Relaxed structures: Li2TaNbO6

One point defect at a time was put into Li2TaNbO6: Ta vacancy; O interstitial. The perfect cell has 40 atoms. Its lattice was held, and the atoms relaxed.

Li2TaNbO6 (R3), relaxed in PBEsol (Quantum ESPRESSO):
{"group": "R3", "cell": {"a": 5.127, "c": 13.771}, "sites": [["Li", "3a", 0, 0, 0.2212], ["Li", "3a", 0, 0, 0.718], ["Nb", "3a", 0, 0, 0.5022], ["O", "9b", 0.0106, 0.3803, 0.2689], ["O", "9b", 0.0109, 0.6296, 0.7685], ["Ta", "3a", 0, 0, 0.0027]]}

A neutral Ta vacancy in Li2TaNbO6 (R3), 40-atom cell, spin-polarized, relaxed in PBEsol (Quantum ESPRESSO):
{"group": "R3", "cell": {"a": 10.253, "c": 13.771}, "sites": [["Li", "3a", 0, 0, 0.2815], ["Li", "3a", 0, 0, 0.8232], ["Li", "9b", 0.1685, 0.3465, 0.1098], ["Li", "9b", 0.1693, 0.346, 0.6156], ["Nb", "3a", 0, 0, 0.501], ["Nb", "9b", 0.0024, 0.4896, 0.4987], ["O", "9b", 0.0015, 0.8146, 0.7345], ["O", "9b", 0.0058, 0.3179, 0.7263], ["O", "9b", 0.0133, 0.1683, 0.8926], ["O", "9b", 0.0135, 0.187, 0.2264], ["O", "9b", 0.0198, 0.6678, 0.903], ["O", "9b", 0.0225, 0.8633, 0.3992], ["O", "9b", 0.1209, 0.6825, 0.7243], ["O", "9b", 0.1756, 0.0276, 0.5642], ["Ta", "9b", 0.0028, 0.5046, 0.996]]}

A neutral O interstitial in Li2TaNbO6 (R3), 40-atom cell, relaxed in PBEsol (Quantum ESPRESSO):
41
Lattice="0 5.9198 4.5904 5.1267 2.9599 -4.5904 -5.1267 2.9599 -4.5904" pbc="T T T"
Nb 0.024 8.871 -6.835
Li -0.036 5.958 -6.134
O 1.894 5.957 -5.571
O -1.015 4.333 -5.498
O -0.805 7.655 -5.329
Ta -0.037 2.989 -4.596
Ta 5.114 2.975 -4.593
Ta -2.562 7.439 -4.54
Li 2.493 4.287 -3.975
Li -2.56 4.474 -3.92
Li -0.052 8.866 -3.811
O -1.578 6.159 -3.259
O 0.913 10.564 -3.258
O -1.565 2.827 -3.229
O 3.581 2.796 -3.235
O -4.484 4.396 -3.186
O 0.646 4.411 -3.234
O 1.129 7.256 -3.218
O -1.921 8.885 -3.18
O 3.249 5.584 -2.735
Nb 2.536 1.532 -2.285
Nb 0.028 5.927 -2.305
Li -2.558 7.512 -1.647
Li -0.042 3.002 -1.536
Li 2.502 7.418 -1.524
O -0.973 4.761 -1.03
O -3.546 5.924 -0.973
O -0.636 7.43 -0.993
O 4.455 7.419 -0.997
O -1.024 1.321 -0.937
O 1.925 2.979 -0.931
O 1.525 5.797 -0.853
O 1.632 9.142 -0.925
O -3.488 9.15 -0.904
Ta -2.646 4.551 -0.093
Li 0.04 5.894 0.707
O -1.206 3.367 0.8
O -1.923 5.919 1.32
O 1.113 4.313 1.42
O 0.912 7.645 1.355
Nb -2.575 7.411 2.268
